Mg3CrAl9Si5 (P-62m)

The starting structure is that of Mg3FeAl9Si5 (P-62m), with Fe replaced by Cr.

VASP relaxed the atoms and the lattice in PBE, with PBE PAW potentials (Mg, Al, Si, Cr_pv), a 520 eV cutoff, Gaussian smearing of 0.1 eV and 5×5×4 k-points along the computed cell's own vectors. The spins are collinear and spin–orbit coupling is left out, so no moment has an orbital part. An atom's moment is the part within a sphere round it, so the atoms' moments needn't add up to the cell's. In a test, such moments on V to Ni lay typically 0.2 to 0.4 μB from measured ordered moments.

Computing times, on virtual CPUs of a shared server
Method | k-points | Work | Runs | Total CPU time
PBE (VASP) | 5×5×4 | 1 cell of 18 atoms, relaxed | 3 | 26 min
A total includes any relaxation, mostly from another method's geometry, and further runs for band edges, spin states, other properties or references, whose cells and meshes can differ.

The PBE formation energy is against the pure elements, each relaxed by the same method, and has no fitted corrections. In a test on known compounds, such values lay typically 0.05 eV per atom from measured enthalpies, and over 0.18 in one case of ten. It doesn't show whether the crystal is stable against other compounds.

The crystal is hexagonal, P-62m (No. 189), with a = 6.787 Å, c = 7.707 Å. These and the sites are of the conventional cell, and the computed one has 18 atoms.

Element | Site | Position | Spin moment in PBE (μB)
Mg | 3g | 0, 0.4128, 1/2 | 0.00
Al | 3f | 0, 0.3738, 0 | 0.00
Al | 6i | 0, 0.7379, 0.2201 | 0.00
Si | 4h | 1/3, 2/3, 0.2416 | 0.00
Si | 1b | 0, 0, 1/2 | 0.02
Cr | 1a | 0, 0, 0 | 0.56

Property | Method and value
Net spin moment of the 18-atom cell | PBE gives 0.59 μB
Formation energy | PBE gives −0.030 eV/atom
Volume | PBE gives 17.08 Å³ per atom

In PBE the state given has parallel spins, and no gap or one of under 0.1 eV. Its spins started with sizes of 3 μB on Cr. The crystal was relaxed from a start with parallel spins. No other order was tried, so the true one is left open. The relaxation kept the symmetry of the atoms and their starting spins. Any distortions of under 0.02 Å were then averaged out.